Crystal record: Ni8Ge (I4/mmm)

The starting structure is a calculated one from the Alexandria database (agm003300455).

Method
The geometry is from r2SCAN (VASP, 500 eV cutoff) under symmetry constraints. Single-point runs followed with MS1 (VASP). Values from PBEsol (VASP) and the machine-learned potential SevenNet-l3i5 follow a separate relaxation.

Computing times, on virtual CPUs of a shared AMD EPYC server
Method | k-points | One run
r2SCAN (VASP) | 10×10×10 | not given
r2SCAN (GPAW) | 10×10×10 | 15 min on 8 CPUs
PBEsol (VASP) | 10×10×10 | not given
MS1 (VASP) | 10×10×10 | not given
SevenNet-l3i5 | n/a | under 1 s on 1 CPU
PBEsol+DMFT (w2dynamics) | 10×10×10 | not given
One run is the wall time to compute the 9-atom cell from scratch, at fixed geometry with those k-points, plus any analysis of its bands, orbitals and charges, which differs between methods. DMFT's k-points and times are for primitive cells, which can have fewer atoms, and one run covers its bands and all the iterations of its loop.

r2SCAN tends to overstate a metal's moments. MS1 is a meta-GGA “made simple”, with one fitted parameter. The density of states is a broadened average over interpolated bands, and can be 20% or more from the value at the Fermi level itself. Bulk Ni8Ge was computed with parallel spins. At its relaxed geometry under PBEsol, one antiparallel start ends about 15 meV per magnetic atom higher, and no other order was tried. That test may not hold for r2SCAN, which finds much larger moments.

Structure
{"space_group": "I4/mmm (No. 139)", "abc_angstrom": [7.41, 7.41, 3.527], "angles": [90, 90, 90], "sites": [["Ni", "8h", 0.3328, 0.3328, 0], ["Ni", "8i", 0, 0.3352, 0], ["Ge", "2a", 0, 0, 0]]}

Properties
Property | r2SCAN | PBEsol | SevenNet-l3i5 | MS1
Formation energy (eV/atom) | −0.083 | −0.130 | −0.117 | n/a
Spin moment per atom (μB) | 0.44 | 0.28 | n/a | 0.49
Volume per atom (Å³) | 10.76 | 10.61 | 11.07 | n/a
Bulk modulus (GPa) | n/a | n/a | 197 | n/a
Density of states at E_F (states/eV per atom) | 0.98 | 1.33 | n/a | 0.81

It has no band gap in r2SCAN, and the states at the Fermi level are mainly Ni d. Dynamical mean-field theory (PBEsol+DMFT in w2dynamics; U = 8.5 eV and J = 0.93 eV on Ni d) describes the paramagnet at 600 K. Such results depend on U and J. The paramagnet is a Fermi liquid. It has a mass enhancement of 1.9 and no large unscreened d moment.

Stability
At 0 K, SevenNet-l3i5 finds no imaginary vibration in a supercell of 72 atoms.